Relaxed structures: ZrRu4Al3

In ZrRu4Al3, every Al atom was replaced by Si or Ga. Each began in the structure of ZrRu4Al3, and the atoms and the lattice relaxed within its symmetry.

ZrRu4Al3 (P4/mmm), relaxed in PBEsol (our DFT code):
{"group": "P4/mmm", "cell": {"a": 4.309, "c": 6.094}, "sites": [["Al", "1b", 0, 0, 0.5], ["Al", "1c", 0.5, 0.5, 0], ["Al", "1d", 0.5, 0.5, 0.5], ["Ru", "4i", 0, 0.5, 0.2625], ["Zr", "1a", 0, 0, 0]]}

ZrRu4Al3 (P4/mmm), relaxed in LDA (VASP):
{"group": "P4/mmm", "cell": {"a": 4.285, "c": 6.06}, "sites": [["Al", "1b", 0, 0, 0.5], ["Al", "1c", 0.5, 0.5, 0], ["Al", "1d", 0.5, 0.5, 0.5], ["Ru", "4i", 0, 0.5, 0.2623], ["Zr", "1a", 0, 0, 0]]}

ZrRu4Al3 (P4/mmm), relaxed in TM (VASP):
{"group": "P4/mmm", "cell": {"a": 4.318, "c": 6.113}, "sites": [["Al", "1b", 0, 0, 0.5], ["Al", "1c", 0.5, 0.5, 0], ["Al", "1d", 0.5, 0.5, 0.5], ["Ru", "4i", 0, 0.5, 0.2632], ["Zr", "1a", 0, 0, 0]]}

ZrRu4Al3 (P4/mmm), relaxed in r2SCAN+rVV10 (our DFT code):
{"group": "P4/mmm", "cell": {"a": 4.315, "c": 6.106}, "sites": [["Al", "1b", 0, 0, 0.5], ["Al", "1c", 0.5, 0.5, 0], ["Al", "1d", 0.5, 0.5, 0.5], ["Ru", "4i", 0, 0.5, 0.2625], ["Zr", "1a", 0, 0, 0]]}

ZrRu4Al3 (P4/mmm), relaxed in HSE06 (our DFT code):
{"group": "P4/mmm", "cell": {"a": 4.314, "c": 6.085}, "sites": [["Al", "1b", 0, 0, 0.5], ["Al", "1c", 0.5, 0.5, 0], ["Al", "1d", 0.5, 0.5, 0.5], ["Ru", "4i", 0, 0.5, 0.2623], ["Zr", "1a", 0, 0, 0]]}

ZrRu4Si3 (P4/mmm), relaxed in PBEsol (our DFT code):
{"group": "P4/mmm", "cell": {"a": 4.202, "c": 6.066}, "sites": [["Ru", "4i", 0, 0.5, 0.2688], ["Si", "1b", 0, 0, 0.5], ["Si", "1c", 0.5, 0.5, 0], ["Si", "1d", 0.5, 0.5, 0.5], ["Zr", "1a", 0, 0, 0]]}

ZrRu4Si3 (P4/mmm), relaxed in LDA (VASP):
{"group": "P4/mmm", "cell": {"a": 4.188, "c": 6.042}, "sites": [["Ru", "4i", 0, 0.5, 0.2685], ["Si", "1b", 0, 0, 0.5], ["Si", "1c", 0.5, 0.5, 0], ["Si", "1d", 0.5, 0.5, 0.5], ["Zr", "1a", 0, 0, 0]]}

ZrRu4Si3 (P4/mmm), relaxed in TM (VASP):
{"group": "P4/mmm", "cell": {"a": 4.211, "c": 6.079}, "sites": [["Ru", "4i", 0, 0.5, 0.2691], ["Si", "1b", 0, 0, 0.5], ["Si", "1c", 0.5, 0.5, 0], ["Si", "1d", 0.5, 0.5, 0.5], ["Zr", "1a", 0, 0, 0]]}

ZrRu4Si3 (P4/mmm), relaxed in r2SCAN+rVV10 (our DFT code):
{"group": "P4/mmm", "cell": {"a": 4.207, "c": 6.071}, "sites": [["Ru", "4i", 0, 0.5, 0.2691], ["Si", "1b", 0, 0, 0.5], ["Si", "1c", 0.5, 0.5, 0], ["Si", "1d", 0.5, 0.5, 0.5], ["Zr", "1a", 0, 0, 0]]}

ZrRu4Si3 (P4/mmm), relaxed in HSE06 (our DFT code):
{"group": "P4/mmm", "cell": {"a": 4.203, "c": 6.033}, "sites": [["Ru", "4i", 0, 0.5, 0.2682], ["Si", "1b", 0, 0, 0.5], ["Si", "1c", 0.5, 0.5, 0], ["Si", "1d", 0.5, 0.5, 0.5], ["Zr", "1a", 0, 0, 0]]}

ZrRu4Ga3 (P4/mmm), relaxed in PBEsol (our DFT code):
{"group": "P4/mmm", "cell": {"a": 4.315, "c": 6.103}, "sites": [["Ga", "1b", 0, 0, 0.5], ["Ga", "1c", 0.5, 0.5, 0], ["Ga", "1d", 0.5, 0.5, 0.5], ["Ru", "4i", 0, 0.5, 0.2651], ["Zr", "1a", 0, 0, 0]]}

ZrRu4Ga3 (P4/mmm), relaxed in LDA (VASP):
{"group": "P4/mmm", "cell": {"a": 4.288, "c": 6.066}, "sites": [["Ga", "1b", 0, 0, 0.5], ["Ga", "1c", 0.5, 0.5, 0], ["Ga", "1d", 0.5, 0.5, 0.5], ["Ru", "4i", 0, 0.5, 0.2653], ["Zr", "1a", 0, 0, 0]]}

ZrRu4Ga3 (P4/mmm), relaxed in TM (VASP):
{"group": "P4/mmm", "cell": {"a": 4.324, "c": 6.136}, "sites": [["Ga", "1b", 0, 0, 0.5], ["Ga", "1c", 0.5, 0.5, 0], ["Ga", "1d", 0.5, 0.5, 0.5], ["Ru", "4i", 0, 0.5, 0.2652], ["Zr", "1a", 0, 0, 0]]}

ZrRu4Ga3 (P4/mmm), relaxed in r2SCAN+rVV10 (our DFT code):
{"group": "P4/mmm", "cell": {"a": 4.321, "c": 6.114}, "sites": [["Ga", "1b", 0, 0, 0.5], ["Ga", "1c", 0.5, 0.5, 0], ["Ga", "1d", 0.5, 0.5, 0.5], ["Ru", "4i", 0, 0.5, 0.2653], ["Zr", "1a", 0, 0, 0]]}

ZrRu4Ga3 (P4/mmm), relaxed in HSE06 (our DFT code):
{"group": "P4/mmm", "cell": {"a": 4.328, "c": 6.104}, "sites": [["Ga", "1b", 0, 0, 0.5], ["Ga", "1c", 0.5, 0.5, 0], ["Ga", "1d", 0.5, 0.5, 0.5], ["Ru", "4i", 0, 0.5, 0.264], ["Zr", "1a", 0, 0, 0]]}

ZrRu4Si3 (P4/mmm), held on the lattice of ZrRu4Al3, relaxed in r2SCAN (our DFT code):
{"group": "P4/mmm", "cell": {"a": 4.325, "c": 6.119}, "sites": [["Ru", "4i", 0, 0.5, 0.2688], ["Si", "1b", 0, 0, 0.5], ["Si", "1c", 0.5, 0.5, 0], ["Si", "1d", 0.5, 0.5, 0.5], ["Zr", "1a", 0, 0, 0]]}

ZrRu4Si3 (P4/mmm), held on the lattice of ZrRu4Al3, relaxed in PBEsol (our DFT code):
{"group": "P4/mmm", "cell": {"a": 4.309, "c": 6.094}, "sites": [["Ru", "4i", 0, 0.5, 0.2682], ["Si", "1b", 0, 0, 0.5], ["Si", "1c", 0.5, 0.5, 0], ["Si", "1d", 0.5, 0.5, 0.5], ["Zr", "1a", 0, 0, 0]]}

ZrRu4Si3 (P4/mmm), held on the lattice of ZrRu4Al3, relaxed in LDA (VASP):
{"group": "P4/mmm", "cell": {"a": 4.286, "c": 6.06}, "sites": [["Ru", "4i", 0, 0.5, 0.2678], ["Si", "1b", 0, 0, 0.5], ["Si", "1c", 0.5, 0.5, 0], ["Si", "1d", 0.5, 0.5, 0.5], ["Zr", "1a", 0, 0, 0]]}

ZrRu4Si3 (P4/mmm), held on the lattice of ZrRu4Al3, relaxed in TM (VASP):
{"group": "P4/mmm", "cell": {"a": 4.318, "c": 6.113}, "sites": [["Ru", "4i", 0, 0.5, 0.2686], ["Si", "1b", 0, 0, 0.5], ["Si", "1c", 0.5, 0.5, 0], ["Si", "1d", 0.5, 0.5, 0.5], ["Zr", "1a", 0, 0, 0]]}

ZrRu4Si3 (P4/mmm), held on the lattice of ZrRu4Al3, relaxed in r2SCAN+rVV10 (our DFT code):
{"group": "P4/mmm", "cell": {"a": 4.315, "c": 6.106}, "sites": [["Ru", "4i", 0, 0.5, 0.2687], ["Si", "1b", 0, 0, 0.5], ["Si", "1c", 0.5, 0.5, 0], ["Si", "1d", 0.5, 0.5, 0.5], ["Zr", "1a", 0, 0, 0]]}

ZrRu4Si3 (P4/mmm), held on the lattice of ZrRu4Al3, relaxed in HSE06 (our DFT code):
{"group": "P4/mmm", "cell": {"a": 4.313, "c": 6.087}, "sites": [["Ru", "4i", 0, 0.5, 0.2679], ["Si", "1b", 0, 0, 0.5], ["Si", "1c", 0.5, 0.5, 0], ["Si", "1d", 0.5, 0.5, 0.5], ["Zr", "1a", 0, 0, 0]]}
